Computed properties of In12Se3S (R-3m)

In12Se3S was modelled from In3Te (Imm2) by replacing Te by Se, then relaxing it anew from a structure of space group R-3m, then replacing 25% of the Se by S in an ordered pattern.

Structure relaxed by r2SCAN in our DFT code. Relaxed separately: the hybrid HSE06 (our DFT code), PBEsol (our DFT code) and the machine-learned potential PET-OMat-S.

Computing times, on virtual CPUs of a shared Intel Xeon server
Method | k-points | One run
r2SCAN (our DFT code) | 6×6×6 | 3.2 min on 2 CPUs
r2SCAN (VASP) | 6×6×6 | not given
PBEsol (our DFT code) | 6×6×6 | 3.2 min on 1 CPU
r2SCAN+rVV10 (our DFT code) | 6×6×6 | 1.8 min on 2 CPUs
HSE06 (our DFT code) | 6×6×6 | 2.5 min on 16 CPUs
PET-OMat-S | n/a | under 1 s on 1 CPU
One run is the wall time to compute the 16-atom cell from scratch, at fixed geometry with those k-points, plus any analysis of its bands, orbitals and charges, which differs between methods.

The formation energy's elemental references include the S8 molecule. HSE06 tends to make a metal's bands too wide and its moments too large, so a GGA is often nearer to measurement. The density of states is a broadened average over interpolated bands, and can be 20% or more from the value at the Fermi level itself.

Trigonal, R-3m (No. 166, hexagonal axes), with a = 7.918 Å, c = 23.314 Å
In 9d (0, 1/2, 1/2), 3b (0, 0, 1/2), 18h (0.1632, 0.3264, 0.0760), 6c (0, 0, 0.2558)
S 3a (0, 0, 0)
Se 9e (0, 1/2, 0)

Property | r2SCAN | HSE06 | PBEsol | PET-OMat-S
Formation energy (eV/atom) | −0.277 | −0.214 | −0.199 | −0.204
Volume per atom (Å³) | 26.37 | 26.72 | 25.54 | 27.96
Bulk modulus (GPa) | n/a | n/a | 41 | n/a
Density of states within 0.4 eV of E_F (states/eV per atom) | 0.36 | 0.33 | 0.38 | n/a

It has no band gap in r2SCAN, and the states at the Fermi level are mainly In p and In s. It has none in HSE06 either.

At 0 K, PBEsol finds no imaginary vibration at the zone centre, though PET-OMat-S finds it unstable, with imaginary vibration at the zone centre (down to 45i cm⁻¹).